Relaxed structures: BaSr2MgSi2O8

In BaSr2MgSi2O8, every Si atom was replaced by Ge or Sn. Each began in the structure of BaSr2MgSi2O8, and the atoms and the lattice relaxed within its symmetry.

BaSr2MgSi2O8 (P-3m1), relaxed in PBE:
{"group": "P-3m1", "cell": {"a": 5.555, "c": 7.071}, "sites": [["Ba", "1b", 0, 0, 0.5], ["Mg", "1a", 0, 0, 0], ["O", "2d", "1/3", "2/3", 0.4993], ["O", "6i", 0.175, 0.3499, 0.178], ["Si", "2d", "1/3", "2/3", 0.2709], ["Sr", "2d", "1/3", "2/3", 0.8361]]}

BaSr2MgGe2O8 (P-3m1), held on the lattice of BaSr2MgSi2O8, relaxed in PBE:
{"group": "P-3m1", "cell": {"a": 5.555, "c": 7.071}, "sites": [["Ba", "1b", 0, 0, 0.5], ["Ge", "2d", "1/3", "2/3", 0.2862], ["Mg", "1a", 0, 0, 0], ["O", "2d", "1/3", "2/3", 0.5301], ["O", "6i", 0.1678, 0.3355, 0.1772], ["Sr", "2d", "1/3", "2/3", 0.8566]]}
